Relaxed structures: Zn3S2Se

Biaxial strain was applied to Zn3S2Se in the (001) plane. Positive strain is tensile. The atoms and the rest of the lattice relaxed, so that the only stress is the imposed one.

Zn3S2Se (I-4m2), relaxed in PBEsol (Quantum ESPRESSO):
{"group": "I-4m2", "cell": {"a": 3.852, "c": 16.325}, "sites": [["S", "4f", 0, 0.5, 0.0803], ["Se", "2d", 0, 0.5, 0.75], ["Zn", "2a", 0, 0, 0], ["Zn", "4e", 0, 0, 0.3394]]}

Zn3S2Se (I-4m2), relaxed in WC (GPAW):
{"group": "I-4m2", "cell": {"a": 3.851, "c": 16.322}, "sites": [["S", "4f", 0, 0.5, 0.0803], ["Se", "2d", 0, 0.5, 0.75], ["Zn", "2a", 0, 0, 0], ["Zn", "4e", 0, 0, 0.3394]]}

Zn3S2Se (I-4m2), relaxed in LDA (CP2K):
{"group": "I-4m2", "cell": {"a": 3.821, "c": 16.194}, "sites": [["S", "4f", 0, 0.5, 0.0803], ["Se", "2d", 0, 0.5, 0.75], ["Zn", "2a", 0, 0, 0], ["Zn", "4e", 0, 0, 0.3395]]}

Zn3S2Se (I-4m2), -0.5% biaxial strain in the (001) plane, relaxed in r2SCAN (VASP):
{"group": "I-4m2", "cell": {"a": 3.855, "c": 16.541}, "sites": [["S", "4f", 0, 0.5, 0.0804], ["Se", "2d", 0, 0.5, 0.75], ["Zn", "2a", 0, 0, 0], ["Zn", "4e", 0, 0, 0.3392]]}

Zn3S2Se (I-4m2), -0.5% biaxial strain in the (001) plane, relaxed in PBEsol (Quantum ESPRESSO):
{"group": "I-4m2", "cell": {"a": 3.833, "c": 16.423}, "sites": [["S", "4f", 0, 0.5, 0.0804], ["Se", "2d", 0, 0.5, 0.75], ["Zn", "2a", 0, 0, 0], ["Zn", "4e", 0, 0, 0.3394]]}

Zn3S2Se (I-4m2), -0.5% biaxial strain in the (001) plane, relaxed in LDA (CP2K):
{"group": "I-4m2", "cell": {"a": 3.802, "c": 16.291}, "sites": [["S", "4f", 0, 0.5, 0.0803], ["Se", "2d", 0, 0.5, 0.75], ["Zn", "2a", 0, 0, 0], ["Zn", "4e", 0, 0, 0.3394]]}

Zn3S2Se (I-4m2), -1% biaxial strain in the (001) plane, relaxed in r2SCAN (VASP):
{"group": "I-4m2", "cell": {"a": 3.836, "c": 16.633}, "sites": [["S", "4f", 0, 0.5, 0.0804], ["Se", "2d", 0, 0.5, 0.75], ["Zn", "2a", 0, 0, 0], ["Zn", "4e", 0, 0, 0.3391]]}

Zn3S2Se (I-4m2), -1% biaxial strain in the (001) plane, relaxed in PBEsol (Quantum ESPRESSO):
{"group": "I-4m2", "cell": {"a": 3.813, "c": 16.521}, "sites": [["S", "4f", 0, 0.5, 0.0804], ["Se", "2d", 0, 0.5, 0.75], ["Zn", "2a", 0, 0, 0], ["Zn", "4e", 0, 0, 0.3394]]}

Zn3S2Se (I-4m2), -1% biaxial strain in the (001) plane, relaxed in LDA (CP2K):
{"group": "I-4m2", "cell": {"a": 3.783, "c": 16.388}, "sites": [["S", "4f", 0, 0.5, 0.0803], ["Se", "2d", 0, 0.5, 0.75], ["Zn", "2a", 0, 0, 0], ["Zn", "4e", 0, 0, 0.3394]]}

Zn3S2Se (I-4m2), -1.5% biaxial strain in the (001) plane, relaxed in r2SCAN (VASP):
{"group": "I-4m2", "cell": {"a": 3.816, "c": 16.724}, "sites": [["S", "4f", 0, 0.5, 0.0805], ["Se", "2d", 0, 0.5, 0.75], ["Zn", "2a", 0, 0, 0], ["Zn", "4e", 0, 0, 0.3391]]}

Zn3S2Se (I-4m2), -1.5% biaxial strain in the (001) plane, relaxed in PBEsol (Quantum ESPRESSO):
{"group": "I-4m2", "cell": {"a": 3.794, "c": 16.618}, "sites": [["S", "4f", 0, 0.5, 0.0804], ["Se", "2d", 0, 0.5, 0.75], ["Zn", "2a", 0, 0, 0], ["Zn", "4e", 0, 0, 0.3393]]}

Zn3S2Se (I-4m2), -1.5% biaxial strain in the (001) plane, relaxed in WC (GPAW):
{"group": "I-4m2", "cell": {"a": 3.794, "c": 16.618}, "sites": [["S", "4f", 0, 0.5, 0.0804], ["Se", "2d", 0, 0.5, 0.75], ["Zn", "2a", 0, 0, 0], ["Zn", "4e", 0, 0, 0.3393]]}

Zn3S2Se (I-4m2), -1.5% biaxial strain in the (001) plane, relaxed in LDA (CP2K):
{"group": "I-4m2", "cell": {"a": 3.764, "c": 16.485}, "sites": [["S", "4f", 0, 0.5, 0.0804], ["Se", "2d", 0, 0.5, 0.75], ["Zn", "2a", 0, 0, 0], ["Zn", "4e", 0, 0, 0.3394]]}

Zn3S2Se (I-4m2), -1.5% biaxial strain in the (001) plane, other dimensions held, relaxed in r2SCAN (VASP):
{"group": "I-4m2", "cell": {"a": 3.816, "c": 16.445}, "sites": [["S", "4f", 0, 0.5, 0.0804], ["Se", "2d", 0, 0.5, 0.75], ["Zn", "2a", 0, 0, 0], ["Zn", "4e", 0, 0, 0.3393]]}

Zn3S2Se (I-4m2), -1.5% biaxial strain in the (001) plane, other dimensions held, relaxed in PBEsol (Quantum ESPRESSO):
{"group": "I-4m2", "cell": {"a": 3.794, "c": 16.325}, "sites": [["S", "4f", 0, 0.5, 0.0803], ["Se", "2d", 0, 0.5, 0.75], ["Zn", "2a", 0, 0, 0], ["Zn", "4e", 0, 0, 0.3395]]}

Zn3S2Se (I-4m2), -1.5% biaxial strain in the (001) plane, other dimensions held, relaxed in LDA (CP2K):
{"group": "I-4m2", "cell": {"a": 3.764, "c": 16.196}, "sites": [["S", "4f", 0, 0.5, 0.0803], ["Se", "2d", 0, 0.5, 0.75], ["Zn", "2a", 0, 0, 0], ["Zn", "4e", 0, 0, 0.3395]]}
